Relaxed structures: NbMoSSe3

One point defect at a time was put into NbMoSSe3: S vacancy; Se-on-S antisite; Nb vacancy. The perfect cell has 24 atoms. Its lattice was held, and the atoms relaxed.

A neutral S vacancy in NbMoSSe3 (P3m1), 24-atom cell, relaxed in PBE+D3(BJ) (VASP):
{"group": "P3m1", "cell": {"a": 6.641, "c": 12.426}, "sites": [["Mo", "1a", 0, 0, 0.2475], ["Mo", "3d", 0.5, 0, 0.2479], ["Nb", "1b", "1/3", "2/3", 0.7535], ["Nb", "3d", 0.3635, 0.1817, 0.7558], ["S", "3d", 0.0046, 0.5023, 0.8826], ["Se", "1a", 0, 0, 0.6406], ["Se", "1b", "1/3", "2/3", 0.1142], ["Se", "1b", "1/3", "2/3", 0.3808], ["Se", "3d", 0.3322, 0.1661, 0.3812], ["Se", "3d", 0.3332, 0.1666, 0.1141], ["Se", "3d", 0.501, 0.0019, 0.6123]]}

A neutral Se-on-S antisite in NbMoSSe3 (P3m1), 24-atom cell, relaxed in PBE+D3(BJ) (VASP):
{"group": "P3m1", "cell": {"a": 6.641, "c": 12.426}, "sites": [["Mo", "1a", 0, 0, 0.2479], ["Mo", "3d", 0, 0.5, 0.2482], ["Nb", "1b", "1/3", "2/3", 0.7558], ["Nb", "3d", 0.3442, 0.1721, 0.7562], ["S", "3d", 0.0022, 0.5011, 0.8802], ["Se", "1a", 0, 0, 0.6217], ["Se", "1a", 0, 0, 0.8903], ["Se", "1b", "1/3", "2/3", 0.1146], ["Se", "1b", "1/3", "2/3", 0.3813], ["Se", "3d", 0.0009, 0.5005, 0.6151], ["Se", "3d", 0.3328, 0.1664, 0.3815], ["Se", "3d", 0.3338, 0.1669, 0.1148]]}

A neutral Nb vacancy in NbMoSSe3 (P3m1), 24-atom cell, relaxed in PBE+D3(BJ) (VASP):
{"group": "P3m1", "cell": {"a": 6.641, "c": 12.426}, "sites": [["Mo", "1c", "2/3", "1/3", 0.2443], ["Mo", "3d", 0.1667, 0.3335, 0.2453], ["Nb", "3d", 0.014, 0.507, 0.7667], ["S", "1c", "2/3", "1/3", 0.8856], ["S", "3d", 0.1622, 0.3244, 0.8797], ["Se", "1a", 0, 0, 0.1124], ["Se", "1a", 0, 0, 0.379], ["Se", "1c", "2/3", "1/3", 0.6292], ["Se", "3d", 0.0003, 0.5002, 0.1116], ["Se", "3d", 0.1786, 0.3572, 0.6155], ["Se", "3d", 0.5008, 0.0015, 0.3783]]}
